Tetragonal FePb4 from first principles

This crystal was derived from FeSn4 (P4/mcc) by replacing Sn by Pb.

The geometry is from PBEsol (our DFT code, 420 eV cutoff) under symmetry constraints. Values from the hybrid HSE06 (our DFT code), the machine-learned potential PET-OMat-S and r2SCAN (our DFT code) follow a separate relaxation.

Computing times, on virtual CPUs of a shared AMD EPYC server
Method | k-points | One run
PBEsol (our DFT code) | 5×5×5 | 56 s on 1 CPU
r2SCAN (our DFT code) | 5×5×5 | 50 s on 1 CPU
MS1 (VASP) | 5×5×5 | not given
HSE03 (our DFT code) | 5×5×5 | 68 s on 12 CPUs
HSE06 (our DFT code) | 5×5×5 | 2.9 min on 12 CPUs
PET-OMat-S | n/a | under 1 s on 1 CPU
PBEsol+DMFT (w2dynamics) | 6×6×6 | not given
One run is the wall time to compute the 10-atom cell from scratch, at fixed geometry with those k-points, plus any analysis of its bands, orbitals and charges, which differs between methods. DMFT's k-points and times are for primitive cells, which can have fewer atoms, and one run covers its bands and all the iterations of its loop.

PBEsol: This metal's shear constants change too much with the k-mesh or smearing to give. HSE06 tends to make a metal's bands too wide and its moments too large, so a GGA is often nearer to measurement. The density of states is a broadened average over interpolated bands, and can be 20% or more from the value at the Fermi level itself. Bulk FePb4 was computed with parallel spins. At its relaxed geometry under PBEsol, the lower of two antiparallel starts ends about 45 meV per magnetic atom higher, and no other order was tried.

data_FePb4
_symmetry_space_group_name_H-M 'P4/mcc'
_symmetry_Int_Tables_number 124
_cell_length_a 6.77
_cell_length_b 6.77
_cell_length_c 5.687
_cell_angle_alpha 90
_cell_angle_beta 90
_cell_angle_gamma 90
loop_
_atom_site_label
_atom_site_fract_x
_atom_site_fract_y
_atom_site_fract_z
Fe1 0 0 0.25
Pb1 0.1644 0.3233 0

At 0 K, PBEsol finds it unstable, with imaginary vibration at the zone centre (down to 73i cm⁻¹). In PBEsol it is unstable against its elements.

Property | PBEsol | HSE06 | PET-OMat-S | r2SCAN
Formation energy (eV/atom) | 0.186 | n/a | 0.177 | n/a
Spin moment per atom (μB) | 0.36 | 0.55 | n/a | 0.50
Volume per atom (Å³) | 26.07 | n/a | 28.10 | n/a
Bulk modulus (GPa) | 38 | n/a | 28 | n/a
Density of states within 0.4 eV of E_F (states/eV per atom) | 0.68 | 0.40 | n/a | 0.52

It has no band gap in PBEsol, and the states at the Fermi level are mainly Pb p and Fe d. It has none in HSE03 or HSE06 either. Dynamical mean-field theory (PBEsol+DMFT in w2dynamics; U = 6.6 eV and J = 0.82 eV on Fe d) describes the paramagnet at 600 K. Such results depend on U and J. The paramagnet is a metal whose quasiparticles are damped, so its mass enhancement is rough. It has a mass enhancement of 3.4 and unscreened d moments of up to 1.7 μB.